Relaxed structures: Cu2InGaS4

Biaxial strain was applied to Cu2InGaS4 in the (001) plane. Positive strain is tensile. The atoms and the rest of the lattice relaxed, so that the only stress is the imposed one.

Cu2InGaS4 (I-4), -0.5% biaxial strain in the (001) plane, relaxed in PBE (VASP):
{"group": "I-4", "cell": {"a": 5.444, "c": 11.02}, "sites": [["Cu", "2a", 0, 0, 0], ["Cu", "2c", 0, 0.5, 0.25], ["Ga", "2b", 0, 0, 0.5], ["In", "2d", 0, 0.5, 0.75], ["S", "8g", 0.2347, 0.2653, 0.1187]]}

Cu2InGaS4 (I-4), -1% biaxial strain in the (001) plane, relaxed in PBE (VASP):
{"group": "I-4", "cell": {"a": 5.417, "c": 11.086}, "sites": [["Cu", "2a", 0, 0, 0], ["Cu", "2c", 0, 0.5, 0.25], ["Ga", "2b", 0, 0, 0.5], ["In", "2d", 0, 0.5, 0.75], ["S", "8g", 0.2343, 0.2652, 0.1186]]}

Cu2InGaS4 (I-4), -1.5% biaxial strain in the (001) plane, relaxed in PBE (VASP):
{"group": "I-4", "cell": {"a": 5.389, "c": 11.152}, "sites": [["Cu", "2a", 0, 0, 0], ["Cu", "2c", 0, 0.5, 0.25], ["Ga", "2b", 0, 0, 0.5], ["In", "2d", 0, 0.5, 0.75], ["S", "8g", 0.234, 0.2652, 0.1186]]}

Cu2InGaS4 (I-4), -1.5% biaxial strain in the (001) plane, other dimensions held, relaxed in PBE (VASP):
{"group": "I-4", "cell": {"a": 5.389, "c": 10.954}, "sites": [["Cu", "2a", 0, 0, 0], ["Cu", "2c", 0, 0.5, 0.25], ["Ga", "2b", 0, 0, 0.5], ["In", "2d", 0, 0.5, 0.75], ["S", "8g", 0.2337, 0.2653, 0.1186]]}
